Relaxed structures from a DFT study of Zn on Al's site in Al2O3 (R-3c)

They can include metastable forms and reference structures, such as a clean host or a free molecule. Learned potentials proposed many of the starting structures, and made any amorphous part.

A periodic cell (Al31O48Zn, charge -1), relaxed in r2SCAN:
80
Lattice="-4.7595 -8.2436 0 -9.5189 0 0 -4.7595 -2.7479 -8.6638" pbc="T T T"
Al -14.276 -8.245 -8.418
Al -9.516 -8.23 -8.426
Al -11.883 -4.132 -8.426
Al -7.151 -4.129 -8.427
O -13.385 -9.604 -7.577
O -8.512 -9.498 -7.614
O -11.164 -8.355 -7.581
O -15.898 -8.337 -7.577
O -13.545 -6.794 -7.577
O -8.779 -6.745 -7.585
O -10.967 -5.512 -7.585
O -6.217 -5.494 -7.581
O -13.484 -4.366 -7.613
O -8.804 -4.234 -7.585
O -11.169 -2.641 -7.581
O -6.553 -2.627 -7.614
Zn -4.757 -2.748 -6.907
Al -11.903 -6.878 -6.738
Al -7.127 -6.873 -6.738
Al -9.52 -2.74 -6.738
Al -16.681 -9.628 -6.253
Al -11.877 -9.637 -6.253
Al -14.272 -5.471 -6.253
Al -9.517 -5.498 -6.259
O -15.008 -9.729 -5.412
O -12.625 -8.137 -5.412
O -7.864 -8.125 -5.407
O -15.195 -6.87 -5.411
O -10.437 -6.866 -5.412
O -12.618 -5.614 -5.407
O -7.871 -5.61 -5.412
O -10.243 -4.016 -5.413
O -8.068 -2.753 -5.407
O -10.295 -9.687 -5.342
O -5.498 -4.078 -5.34
O -12.756 -2.727 -5.341
Al -14.276 -8.245 -4.581
Al -9.52 -8.244 -4.568
Al -11.893 -4.121 -4.568
Al -7.136 -4.128 -4.568
Al -4.758 -2.75 -4.175
Al -11.898 -6.87 -4.092
Al -7.137 -6.873 -4.092
Al -9.515 -2.749 -4.092
O -8.792 -6.977 -3.252
O -11.161 -5.385 -3.252
O -8.598 -4.13 -3.253
O -10.986 -8.225 -3.221
O -6.214 -8.246 -3.248
O -13.549 -6.983 -3.248
O -6.419 -5.406 -3.221
O -3.829 -4.117 -3.246
O -11.144 -2.86 -3.221
O -6.406 -2.869 -3.246
O -8.787 -1.262 -3.248
O -4.037 -1.262 -3.246
Al -9.517 -5.497 -2.405
Al -4.749 -5.49 -2.413
Al -7.134 -1.385 -2.414
Al -2.388 -1.372 -2.414
Al -14.276 -8.245 -1.919
Al -9.526 -8.248 -1.933
Al -11.894 -4.114 -1.933
Al -7.13 -4.13 -1.934
O -12.628 -8.357 -1.073
O -7.881 -8.356 -1.109
O -10.246 -6.758 -1.086
O -5.484 -6.763 -1.073
O -12.809 -5.484 -1.11
O -8.06 -5.5 -1.085
O -10.243 -4.234 -1.086
O -5.483 -4.234 -1.082
O -7.859 -2.652 -1.111
O -3.108 -2.635 -1.081
O -10.438 -1.372 -1.073
O -5.68 -1.379 -1.081
Al -11.894 -6.852 -0.239
Al -7.154 -6.879 -0.24
Al -9.5 -2.76 -0.239
Al -4.757 -2.75 -0.241

A periodic cell (Al31O48Zn, charge +1, atomic moments summing to 1.8 μB), relaxed in r2SCAN:
80
Lattice="-4.7595 -8.2436 0 -9.5189 0 0 -4.7595 -2.7479 -8.6638" pbc="T T T"
Al -14.277 -8.247 -8.44
Al -9.53 -8.221 -8.435
Al -11.866 -4.126 -8.437
Al -7.152 -4.145 -8.436
O -13.367 -9.614 -7.579
O -8.545 -9.536 -7.589
O -11.167 -8.364 -7.578
O -15.918 -8.344 -7.587
O -13.54 -6.771 -7.582
O -8.785 -6.753 -7.586
O -10.968 -5.504 -7.588
O -6.206 -5.492 -7.578
O -13.498 -4.324 -7.591
O -8.794 -4.236 -7.588
O -11.175 -2.634 -7.578
O -6.506 -2.635 -7.586
Zn -4.756 -2.749 -6.782
Al -11.886 -6.871 -6.742
Al -7.139 -6.864 -6.743
Al -9.522 -2.757 -6.742
Al -16.641 -9.603 -6.262
Al -11.917 -9.61 -6.257
Al -14.274 -5.522 -6.259
Al -9.516 -5.497 -6.261
O -15 -9.728 -5.419
O -12.63 -8.128 -5.415
O -7.862 -8.13 -5.417
O -15.199 -6.877 -5.417
O -10.436 -6.871 -5.417
O -12.626 -5.61 -5.418
O -7.867 -5.605 -5.418
O -10.247 -4.014 -5.417
O -8.063 -2.747 -5.418
O -10.294 -9.711 -5.345
O -5.478 -4.064 -5.344
O -12.778 -2.713 -5.346
Al -14.277 -8.245 -4.57
Al -9.496 -8.219 -4.564
Al -11.883 -4.152 -4.562
Al -7.172 -4.118 -4.563
Al -11.902 -6.877 -4.094
Al -7.13 -6.874 -4.097
Al -9.521 -2.744 -4.095
Al -4.757 -2.747 -4.066
O -8.782 -6.978 -3.254
O -11.166 -5.394 -3.253
O -6.403 -5.388 -3.252
O -8.6 -4.121 -3.253
O -11.169 -2.859 -3.251
O -8.791 -1.265 -3.25
O -10.978 -8.249 -3.25
O -6.213 -8.244 -3.249
O -13.546 -6.985 -3.248
O -3.83 -4.126 -3.245
O -6.413 -2.866 -3.247
O -4.028 -1.257 -3.245
Al -9.516 -5.497 -2.42
Al -4.747 -5.5 -2.411
Al -7.144 -1.383 -2.412
Al -2.379 -1.367 -2.41
Al -14.278 -8.245 -1.926
Al -9.514 -8.248 -1.925
Al -11.9 -4.123 -1.923
Al -7.135 -4.119 -1.924
O -12.629 -8.36 -1.077
O -7.869 -8.356 -1.091
O -10.243 -6.761 -1.092
O -5.483 -6.762 -1.074
O -12.817 -5.497 -1.093
O -8.058 -5.495 -1.092
O -10.246 -4.234 -1.094
O -5.486 -4.236 -1.087
O -7.866 -2.641 -1.094
O -3.106 -2.638 -1.086
O -10.44 -1.369 -1.074
O -5.68 -1.376 -1.087
Al -11.889 -6.869 -0.262
Al -7.142 -6.866 -0.262
Al -9.519 -2.754 -0.266
Al -4.757 -2.749 -0.248

A periodic cell (Al31O48Zn, atomic moments summing to 0.9 μB), relaxed in r2SCAN:
80
Lattice="-4.7595 -8.2436 0 -9.5189 0 0 -4.7595 -2.7479 -8.6638" pbc="T T T"
Al -14.277 -8.246 -8.43
Al -9.521 -8.226 -8.431
Al -11.873 -4.127 -8.434
Al -7.152 -4.135 -8.431
O -13.374 -9.606 -7.578
O -8.527 -9.522 -7.604
O -11.164 -8.359 -7.579
O -15.909 -8.338 -7.583
O -13.544 -6.776 -7.58
O -8.782 -6.749 -7.585
O -10.969 -5.506 -7.585
O -6.212 -5.492 -7.579
O -13.494 -4.34 -7.601
O -8.801 -4.234 -7.586
O -11.171 -2.637 -7.58
O -6.526 -2.631 -7.604
Zn -4.758 -2.748 -6.827
Al -11.893 -6.875 -6.739
Al -7.135 -6.868 -6.741
Al -9.52 -2.747 -6.739
Al -16.659 -9.617 -6.256
Al -11.9 -9.624 -6.261
Al -14.275 -5.498 -6.252
Al -9.516 -5.496 -6.259
O -15.005 -9.729 -5.415
O -10.292 -9.703 -5.352
O -12.627 -8.134 -5.414
O -7.864 -8.128 -5.414
O -15.198 -6.874 -5.413
O -10.437 -6.869 -5.415
O -12.622 -5.613 -5.413
O -7.868 -5.608 -5.415
O -10.244 -4.015 -5.414
O -8.065 -2.751 -5.412
O -5.487 -4.069 -5.345
O -12.768 -2.724 -5.345
Al -14.276 -8.246 -4.575
Al -9.508 -8.232 -4.566
Al -11.887 -4.136 -4.564
Al -7.153 -4.124 -4.564
Al -11.899 -6.874 -4.092
Al -7.134 -6.873 -4.092
Al -4.755 -2.751 -4.118
Al -9.518 -2.747 -4.093
O -8.789 -6.979 -3.253
O -11.163 -5.389 -3.253
O -8.597 -4.126 -3.252
O -10.983 -8.24 -3.238
O -6.214 -8.245 -3.249
O -13.548 -6.984 -3.248
O -6.411 -5.397 -3.235
O -3.83 -4.121 -3.245
O -11.155 -2.859 -3.234
O -6.407 -2.867 -3.247
O -8.789 -1.264 -3.249
O -4.033 -1.261 -3.247
Al -9.516 -5.497 -2.412
Al -4.749 -5.494 -2.412
Al -7.139 -1.385 -2.414
Al -2.384 -1.37 -2.413
Al -14.277 -8.245 -1.923
Al -9.521 -8.248 -1.929
Al -11.897 -4.118 -1.929
Al -7.132 -4.126 -1.928
O -12.628 -8.358 -1.075
O -7.876 -8.355 -1.102
O -10.245 -6.759 -1.089
O -5.482 -6.762 -1.074
O -12.813 -5.489 -1.101
O -8.059 -5.497 -1.087
O -10.245 -4.234 -1.09
O -5.484 -4.234 -1.083
O -7.864 -2.645 -1.101
O -3.107 -2.636 -1.083
O -10.439 -1.37 -1.074
O -5.68 -1.378 -1.085
Al -11.892 -6.86 -0.251
Al -7.146 -6.873 -0.251
Al -9.514 -2.756 -0.256
Al -4.756 -2.75 -0.243

A periodic cell (Al31O48Zn, charge -3), relaxed in r2SCAN:
80
Lattice="-4.7595 -8.2436 0 -9.5189 0 0 -4.7595 -2.7479 -8.6638" pbc="T T T"
Al -14.277 -8.243 -8.423
Al -9.527 -8.209 -8.442
Al -11.863 -4.132 -8.442
Al -7.166 -4.148 -8.441
Zn -4.758 -2.747 -7.815
O -13.424 -9.587 -7.582
O -11.172 -8.354 -7.574
O -15.867 -8.31 -7.584
O -13.541 -6.831 -7.582
O -8.776 -6.729 -7.586
O -10.96 -5.523 -7.585
O -6.215 -5.501 -7.574
O -8.821 -4.235 -7.585
O -11.166 -2.632 -7.575
O -8.453 -9.35 -7.529
O -13.389 -4.49 -7.529
O -6.714 -2.647 -7.529
Al -11.919 -6.881 -6.725
Al -7.119 -6.884 -6.726
Al -9.517 -2.725 -6.726
Al -9.519 -5.496 -6.272
Al -16.713 -9.649 -6.218
Al -11.844 -9.649 -6.219
Al -14.276 -5.433 -6.218
O -15.02 -9.724 -5.392
O -12.628 -8.148 -5.392
O -7.853 -8.104 -5.386
O -15.187 -6.862 -5.393
O -10.431 -6.859 -5.417
O -12.61 -5.637 -5.385
O -7.881 -5.605 -5.418
O -10.245 -4.025 -5.418
O -8.094 -2.748 -5.386
O -10.288 -9.662 -5.342
O -5.528 -4.081 -5.342
O -12.74 -2.747 -5.342
Al -9.519 -8.243 -4.573
Al -11.898 -4.122 -4.573
Al -7.14 -4.122 -4.573
Al -14.279 -8.244 -4.471
Al -4.759 -2.748 -4.304
Al -11.906 -6.875 -4.086
Al -7.131 -6.875 -4.086
Al -9.519 -2.738 -4.085
O -10.946 -8.218 -3.257
O -6.449 -5.37 -3.258
O -3.839 -4.123 -3.264
O -11.161 -2.898 -3.257
O -6.409 -2.856 -3.265
O -4.028 -1.262 -3.265
O -6.235 -8.245 -3.243
O -13.54 -6.965 -3.243
O -8.784 -6.964 -3.248
O -11.159 -5.395 -3.248
O -8.613 -4.126 -3.249
O -8.781 -1.276 -3.242
Al -4.772 -5.484 -2.453
Al -7.123 -1.371 -2.452
Al -2.384 -1.39 -2.451
Al -9.518 -5.496 -2.397
Al -9.521 -8.256 -1.944
Al -11.909 -4.113 -1.944
Al -7.127 -4.117 -1.944
Al -14.276 -8.244 -1.552
O -12.394 -8.335 -1.19
O -5.623 -6.571 -1.191
O -10.539 -1.583 -1.188
O -7.879 -8.365 -1.112
O -10.227 -6.754 -1.088
O -12.824 -5.483 -1.113
O -8.076 -5.481 -1.088
O -10.253 -4.255 -1.088
O -5.49 -4.185 -1.088
O -3.153 -2.666 -1.087
O -7.856 -2.642 -1.113
O -5.637 -1.398 -1.088
Al -7.186 -6.872 -0.217
Al -11.875 -6.828 -0.216
Al -9.494 -2.788 -0.216
Al -4.76 -2.749 -0.239

A periodic cell (Al75O114Zn, charge -1), relaxed in r2SCAN:
190
Lattice="7.1392 9.6176 4.3319 11.8987 -1.3739 -4.3319 -4.7595 10.9915 -4.3319" pbc="T T T"
O 7.931 7.993 -7.616
O 5.337 9.744 -7.616
O 8.15 11.115 -7.616
Zn 7.139 9.618 -6.907
Al 7.141 6.895 -6.251
Al 4.78 10.977 -6.251
Al 9.496 10.981 -6.251
O 8.794 4.225 -5.411
O 6.216 5.491 -5.418
O 10.98 5.492 -5.417
O 8.799 6.75 -5.41
O 4.022 6.753 -5.409
O 11.178 8.35 -5.41
O 1.646 8.353 -5.417
O 3.825 9.613 -5.41
O 1.642 10.881 -5.411
O 11.174 10.881 -5.418
O 4.027 12.481 -5.418
O 8.792 12.489 -5.41
O 6.217 13.749 -5.41
O 10.982 13.747 -5.411
O 8.791 15.007 -5.417
O 6.396 8.289 -5.338
O 8.661 9.638 -5.338
O 6.36 10.925 -5.338
Al 7.139 4.126 -4.576
Al 11.9 4.126 -4.572
Al 0.003 8.24 -4.573
Al 4.761 8.239 -4.564
Al 9.522 8.247 -4.564
Al 2.383 12.363 -4.576
Al 7.135 12.366 -4.564
Al 11.894 12.364 -4.576
Al 9.514 16.486 -4.572
Al 7.139 9.617 -4.171
Al 11.901 1.391 -4.094
Al 4.761 5.495 -4.093
Al 9.517 5.498 -4.094
Al -2.367 9.607 -4.094
Al 2.382 9.618 -4.094
Al 11.898 9.619 -4.093
Al 4.758 13.738 -4.093
Al 9.517 13.737 -4.094
Al 11.883 17.855 -4.094
O 10.249 1.268 -3.251
O 7.867 2.866 -3.25
O 12.631 2.879 -3.254
O 5.681 4.12 -3.251
O 3.108 5.384 -3.251
O 12.628 5.392 -3.251
O 0.735 6.977 -3.251
O -1.443 8.231 -3.253
O 12.821 8.244 -3.251
O -1.647 11.099 -3.251
O 12.629 11.103 -3.251
O 3.107 13.629 -3.251
O 12.622 13.623 -3.25
O 5.488 15.225 -3.252
O 8.054 16.484 -3.251
O 12.815 16.486 -3.251
O 10.229 17.743 -3.253
O 8.021 0.028 -3.245
O 10.439 4.125 -3.249
O 7.866 5.387 -3.248
O 5.473 6.964 -3.222
O 10.252 6.977 -3.246
O 3.296 8.242 -3.246
O 8.067 8.246 -3.238
O 0.732 9.506 -3.249
O 5.487 9.499 -3.238
O 10.27 9.501 -3.222
O 3.112 11.103 -3.248
O 7.862 11.107 -3.238
O 0.928 12.363 -3.25
O 5.674 12.387 -3.222
O 10.439 12.363 -3.248
O -1.607 13.649 -3.245
O 7.869 13.633 -3.246
O 10.246 15.222 -3.249
O 15.003 15.176 -3.245
Al 9.519 2.743 -2.405
Al 14.283 2.742 -2.409
Al 4.759 2.751 -2.405
Al -2.387 6.868 -2.409
Al 2.382 6.869 -2.407
Al 7.138 6.88 -2.412
Al 11.897 6.872 -2.406
Al -0.004 10.993 -2.405
Al 4.768 10.987 -2.412
Al 9.51 10.986 -2.412
Al 14.276 10.989 -2.405
Al 2.382 15.113 -2.405
Al 7.138 15.111 -2.407
Al 11.902 15.116 -2.405
Al 9.521 19.242 -2.409
Al 4.756 0.003 -1.926
Al 2.384 4.13 -1.933
Al 7.139 4.126 -1.928
Al 11.899 4.122 -1.928
Al 0 8.242 -1.928
Al 4.763 8.247 -1.926
Al 9.514 8.246 -1.926
Al 14.269 8.243 -1.933
Al 2.383 12.363 -1.928
Al 7.14 12.36 -1.926
Al 11.895 12.363 -1.928
Al 16.657 12.361 -1.926
Al 0.004 16.489 -1.926
Al 4.764 16.479 -1.933
Al 9.518 16.488 -1.928
O 4.032 1.49 -1.084
O 6.221 2.749 -1.084
O 1.465 2.767 -1.11
O -0.729 4.015 -1.085
O 4.036 4.017 -1.089
O 8.788 4.014 -1.085
O 1.651 5.612 -1.085
O 6.413 5.608 -1.079
O 11.17 5.607 -1.086
O 15.925 5.605 -1.085
O 3.836 6.873 -1.08
O 8.598 6.869 -1.08
O 13.352 6.868 -1.085
O 1.65 8.132 -1.086
O 6.41 8.131 -1.074
O 11.167 8.13 -1.08
O 15.909 8.129 -1.11
O 4.029 9.728 -1.08
O 8.791 9.73 -1.074
O 13.54 9.73 -1.089
O 1.462 10.991 -1.085
O 6.215 10.992 -1.074
O 10.974 10.993 -1.079
O 15.731 10.99 -1.084
O 4.03 12.251 -1.079
O 8.79 12.255 -1.08
O 13.547 12.257 -1.084
O 1.649 13.847 -1.084
O 6.413 13.85 -1.08
O 11.167 13.847 -1.085
O 3.84 15.105 -1.089
O 8.596 15.114 -1.086
O 1.654 16.372 -1.084
O 6.414 16.373 -1.085
O 4.043 17.957 -1.11
O 6.221 19.233 -1.085
Al 2.383 1.396 -0.237
Al 4.761 5.499 -0.241
Al 9.52 5.497 -0.244
Al 2.38 9.616 -0.244
Al 7.139 9.617 -0.239
Al 11.894 9.617 -0.241
Al 16.637 9.61 -0.237
Al 4.762 13.736 -0.241
Al 9.517 13.74 -0.244
Al 2.397 17.847 -0.237
Al 4.773 2.753 0.241
Al 2.381 6.869 0.239
Al 7.142 6.87 0.241
Al 11.898 6.871 0.239
Al 4.758 10.989 0.241
Al 9.517 10.994 0.241
Al 14.267 11.001 0.241
Al 2.377 15.099 0.241
Al 7.138 15.112 0.239
O 5.497 4.239 1.08
O 3.304 5.498 1.084
O 8.063 5.491 1.078
O 5.49 6.762 1.085
O 10.251 6.756 1.077
O 3.105 8.352 1.077
O 7.866 8.356 1.086
O 12.624 8.357 1.084
O 5.683 9.618 1.086
O 10.436 9.617 1.085
O 3.103 10.881 1.078
O 7.868 10.878 1.086
O 12.618 10.884 1.08
O 5.491 12.473 1.085
O 10.251 12.481 1.078
O 3.302 13.729 1.08
O 8.06 13.744 1.077
O 5.488 14.998 1.084
Al 4.755 8.248 1.926
Al 9.517 8.238 1.926
Al 7.145 12.366 1.926
Al 7.139 9.617 2.419
O 6.215 8.242 3.255
O 8.792 9.505 3.255
O 6.409 11.105 3.255

A periodic cell (Al31O48Zn, charge -1), relaxed in HSE06:
80
Lattice="-4.7595 -8.2436 0 -9.5189 0 0 -4.7595 -2.7479 -8.6638" pbc="T T T"
Al -14.276 -8.245 -8.418
Al -9.516 -8.23 -8.426
Al -11.883 -4.132 -8.426
Al -7.151 -4.129 -8.427
O -13.385 -9.604 -7.577
O -8.512 -9.498 -7.614
O -11.164 -8.355 -7.581
O -15.898 -8.337 -7.577
O -13.545 -6.794 -7.577
O -8.779 -6.745 -7.585
O -10.967 -5.512 -7.585
O -6.217 -5.494 -7.581
O -13.484 -4.366 -7.613
O -8.804 -4.234 -7.585
O -11.169 -2.641 -7.581
O -6.553 -2.627 -7.614
Zn -4.757 -2.748 -6.907
Al -11.903 -6.878 -6.738
Al -7.127 -6.873 -6.738
Al -9.52 -2.74 -6.738
Al -16.681 -9.628 -6.253
Al -11.877 -9.637 -6.253
Al -14.272 -5.471 -6.253
Al -9.517 -5.498 -6.259
O -15.008 -9.729 -5.412
O -12.625 -8.137 -5.412
O -7.864 -8.125 -5.407
O -15.195 -6.87 -5.411
O -10.437 -6.866 -5.412
O -12.618 -5.614 -5.407
O -7.871 -5.61 -5.412
O -10.243 -4.016 -5.413
O -8.068 -2.753 -5.407
O -10.295 -9.687 -5.342
O -5.498 -4.078 -5.34
O -12.756 -2.727 -5.341
Al -14.276 -8.245 -4.581
Al -9.52 -8.244 -4.568
Al -11.893 -4.121 -4.568
Al -7.136 -4.128 -4.568
Al -4.758 -2.75 -4.175
Al -11.898 -6.87 -4.092
Al -7.137 -6.873 -4.092
Al -9.515 -2.749 -4.092
O -8.792 -6.977 -3.252
O -11.161 -5.385 -3.252
O -8.598 -4.13 -3.253
O -10.986 -8.225 -3.221
O -6.214 -8.246 -3.248
O -13.549 -6.983 -3.248
O -6.419 -5.406 -3.221
O -3.829 -4.117 -3.246
O -11.144 -2.86 -3.221
O -6.406 -2.869 -3.246
O -8.787 -1.262 -3.248
O -4.037 -1.262 -3.246
Al -9.517 -5.497 -2.405
Al -4.749 -5.49 -2.413
Al -7.134 -1.385 -2.414
Al -2.388 -1.372 -2.414
Al -14.276 -8.245 -1.919
Al -9.526 -8.248 -1.933
Al -11.894 -4.114 -1.933
Al -7.13 -4.13 -1.934
O -12.628 -8.357 -1.073
O -7.881 -8.356 -1.109
O -10.246 -6.758 -1.086
O -5.484 -6.763 -1.073
O -12.809 -5.484 -1.11
O -8.06 -5.5 -1.085
O -10.243 -4.234 -1.086
O -5.483 -4.234 -1.082
O -7.859 -2.652 -1.111
O -3.108 -2.635 -1.081
O -10.438 -1.372 -1.073
O -5.68 -1.379 -1.081
Al -11.894 -6.852 -0.239
Al -7.154 -6.879 -0.24
Al -9.5 -2.76 -0.239
Al -4.757 -2.75 -0.241

A periodic cell (Al31O48Zn, net moment 1 μB), relaxed in HSE06:
80
Lattice="-4.7595 -8.2436 0 -9.5189 0 0 -4.7595 -2.7479 -8.6638" pbc="T T T"
Al -14.282 -8.243 -8.429
Al -9.53 -8.227 -8.434
Al -11.868 -4.122 -8.437
Al -7.153 -4.124 -8.427
O -13.391 -9.599 -7.584
O -8.54 -9.536 -7.593
O -11.171 -8.357 -7.583
O -15.922 -8.35 -7.579
O -13.546 -6.762 -7.583
O -8.788 -6.751 -7.584
O -10.97 -5.503 -7.586
O -6.21 -5.494 -7.579
O -13.495 -4.321 -7.597
O -8.804 -4.239 -7.587
O -11.171 -2.636 -7.578
O -6.547 -2.621 -7.617
Zn -4.77 -2.751 -6.801
Al -11.89 -6.874 -6.741
Al -7.138 -6.872 -6.741
Al -9.519 -2.748 -6.74
Al -11.916 -9.628 -6.284
Al -14.268 -5.509 -6.258
Al -9.515 -5.493 -6.258
Al -16.657 -9.631 -6.234
O -14.998 -9.733 -5.409
O -10.282 -9.713 -5.374
O -12.623 -8.135 -5.42
O -7.862 -8.129 -5.412
O -15.195 -6.875 -5.416
O -10.435 -6.869 -5.417
O -12.62 -5.617 -5.412
O -7.861 -5.608 -5.416
O -5.48 -4.058 -5.364
O -10.239 -4.013 -5.41
O -8.063 -2.75 -5.412
O -12.754 -2.725 -5.319
Al -14.271 -8.249 -4.575
Al -9.501 -8.224 -4.566
Al -11.882 -4.129 -4.563
Al -7.156 -4.119 -4.562
Al -11.896 -6.871 -4.095
Al -7.13 -6.872 -4.093
Al -4.729 -2.752 -4.101
Al -9.516 -2.746 -4.088
O -10.975 -8.246 -3.253
O -8.784 -6.975 -3.254
O -11.163 -5.387 -3.25
O -6.399 -2.865 -3.252
O -6.207 -8.244 -3.25
O -13.545 -6.986 -3.249
O -6.404 -5.388 -3.25
O -8.593 -4.123 -3.246
O -3.826 -4.128 -3.237
O -11.147 -2.865 -3.22
O -8.786 -1.26 -3.247
O -4.032 -1.255 -3.248
Al -9.514 -5.499 -2.41
Al -4.749 -5.499 -2.41
Al -7.136 -1.383 -2.417
Al -2.377 -1.372 -2.411
Al -14.274 -8.245 -1.919
Al -9.518 -8.248 -1.933
Al -11.895 -4.12 -1.923
Al -7.133 -4.125 -1.927
O -12.62 -8.358 -1.078
O -7.879 -8.361 -1.109
O -10.247 -6.763 -1.094
O -5.484 -6.758 -1.081
O -12.817 -5.494 -1.089
O -8.059 -5.498 -1.09
O -10.245 -4.243 -1.081
O -5.484 -4.234 -1.087
O -7.864 -2.642 -1.095
O -3.107 -2.636 -1.081
O -10.439 -1.37 -1.075
O -5.681 -1.378 -1.091
Al -7.154 -6.883 -0.252
Al -9.522 -2.757 -0.261
Al -11.886 -6.865 -0.248
Al -4.756 -2.749 -0.244

A periodic cell (Al31O48Zn, charge -3), relaxed in HSE06:
80
Lattice="-4.7595 -8.2436 0 -9.5189 0 0 -4.7595 -2.7479 -8.6638" pbc="T T T"
Al -14.278 -8.243 -8.427
Al -9.525 -8.208 -8.447
Al -11.864 -4.134 -8.447
Al -7.169 -4.145 -8.447
Zn -4.758 -2.747 -7.793
O -13.422 -9.583 -7.582
O -11.169 -8.356 -7.573
O -15.867 -8.313 -7.582
O -13.545 -6.831 -7.582
O -8.777 -6.728 -7.584
O -10.957 -5.522 -7.585
O -6.215 -5.495 -7.575
O -8.823 -4.236 -7.583
O -11.17 -2.634 -7.573
O -8.45 -9.349 -7.534
O -13.39 -4.492 -7.534
O -6.715 -2.645 -7.535
Al -11.921 -6.881 -6.731
Al -7.116 -6.883 -6.73
Al -9.517 -2.721 -6.73
Al -9.519 -5.497 -6.271
Al -11.845 -9.652 -6.219
Al -16.714 -9.649 -6.217
Al -14.276 -5.433 -6.219
O -15.017 -9.724 -5.391
O -12.626 -8.146 -5.393
O -7.85 -8.101 -5.384
O -15.19 -6.865 -5.391
O -10.435 -6.862 -5.421
O -12.609 -5.64 -5.384
O -7.879 -5.608 -5.422
O -10.243 -4.022 -5.422
O -8.097 -2.749 -5.383
O -10.29 -9.659 -5.339
O -5.528 -4.085 -5.338
O -12.738 -2.747 -5.337
Al -9.52 -8.242 -4.574
Al -11.895 -4.122 -4.573
Al -7.14 -4.126 -4.573
Al -14.277 -8.244 -4.469
Al -4.76 -2.748 -4.306
Al -11.904 -6.875 -4.082
Al -7.132 -6.871 -4.081
Al -9.522 -2.74 -4.081
O -10.945 -8.222 -3.258
O -6.444 -5.367 -3.256
O -3.836 -4.124 -3.267
O -11.166 -2.897 -3.256
O -6.412 -2.858 -3.266
O -4.029 -1.26 -3.267
O -6.234 -8.242 -3.245
O -13.539 -6.966 -3.242
O -8.787 -6.965 -3.247
O -11.157 -5.393 -3.247
O -8.611 -4.126 -3.247
O -8.783 -1.277 -3.242
Al -2.386 -1.386 -2.451
Al -9.518 -5.496 -2.393
Al -4.767 -5.484 -2.45
Al -7.123 -1.373 -2.45
Al -9.521 -8.259 -1.943
Al -11.911 -4.115 -1.943
Al -7.126 -4.117 -1.943
Al -14.277 -8.243 -1.549
O -12.394 -8.337 -1.19
O -5.622 -6.568 -1.191
O -10.543 -1.584 -1.189
O -7.881 -8.363 -1.113
O -10.227 -6.756 -1.089
O -12.819 -5.484 -1.112
O -8.074 -5.479 -1.087
O -10.255 -4.253 -1.088
O -5.489 -4.183 -1.088
O -3.152 -2.665 -1.089
O -7.858 -2.645 -1.114
O -5.636 -1.401 -1.088
Al -7.184 -6.871 -0.22
Al -11.874 -6.831 -0.219
Al -9.496 -2.787 -0.219
Al -4.758 -2.749 -0.24

A periodic cell (Al31O48Zn, charge -1), relaxed in DD-RSH-CAM:
80
Lattice="-4.7595 -8.2436 0 -9.5189 0 0 -4.7595 -2.7479 -8.6638" pbc="T T T"
Al -14.276 -8.245 -8.418
Al -9.508 -8.229 -8.427
Al -11.886 -4.138 -8.427
Al -7.155 -4.124 -8.428
O -13.386 -9.603 -7.579
O -8.504 -9.498 -7.622
O -11.16 -8.358 -7.581
O -15.897 -8.336 -7.578
O -13.545 -6.794 -7.579
O -8.78 -6.739 -7.584
O -10.962 -5.513 -7.584
O -6.215 -5.489 -7.58
O -13.487 -4.373 -7.622
O -8.807 -4.236 -7.583
O -11.174 -2.64 -7.581
O -6.558 -2.618 -7.622
Zn -4.757 -2.749 -6.902
Al -11.903 -6.881 -6.737
Al -7.125 -6.872 -6.738
Al -9.521 -2.738 -6.737
Al -16.679 -9.625 -6.253
Al -11.88 -9.636 -6.254
Al -14.27 -5.473 -6.254
Al -9.517 -5.497 -6.258
O -15.004 -9.733 -5.409
O -12.626 -8.134 -5.41
O -7.864 -8.121 -5.407
O -15.2 -6.872 -5.41
O -10.44 -6.868 -5.412
O -12.614 -5.619 -5.407
O -7.867 -5.614 -5.412
O -10.242 -4.013 -5.413
O -8.072 -2.755 -5.407
O -10.295 -9.689 -5.341
O -5.499 -4.078 -5.341
O -12.756 -2.728 -5.341
Al -14.276 -8.245 -4.578
Al -9.524 -8.247 -4.566
Al -11.894 -4.117 -4.567
Al -7.133 -4.129 -4.566
Al -4.757 -2.75 -4.176
Al -11.897 -6.869 -4.092
Al -7.138 -6.873 -4.092
Al -9.514 -2.749 -4.092
O -8.795 -6.979 -3.253
O -11.162 -5.379 -3.254
O -8.593 -4.131 -3.253
O -10.986 -8.228 -3.221
O -6.211 -8.246 -3.247
O -13.549 -6.984 -3.247
O -6.418 -5.403 -3.22
O -3.823 -4.118 -3.245
O -11.146 -2.858 -3.221
O -6.409 -2.872 -3.245
O -8.789 -1.258 -3.247
O -4.039 -1.254 -3.245
Al -9.517 -5.497 -2.404
Al -4.746 -5.489 -2.412
Al -7.135 -1.389 -2.411
Al -2.39 -1.371 -2.412
Al -14.276 -8.245 -1.922
Al -9.529 -8.248 -1.936
Al -11.892 -4.111 -1.936
Al -7.128 -4.132 -1.935
O -12.628 -8.363 -1.071
O -7.884 -8.359 -1.112
O -10.248 -6.756 -1.086
O -5.481 -6.762 -1.072
O -12.81 -5.48 -1.113
O -8.063 -5.501 -1.086
O -10.24 -4.238 -1.086
O -5.479 -4.24 -1.079
O -7.857 -2.655 -1.113
O -3.107 -2.632 -1.079
O -10.44 -1.37 -1.072
O -5.685 -1.379 -1.079
Al -7.157 -6.881 -0.237
Al -11.895 -6.849 -0.237
Al -9.498 -2.762 -0.237
Al -4.757 -2.749 -0.238
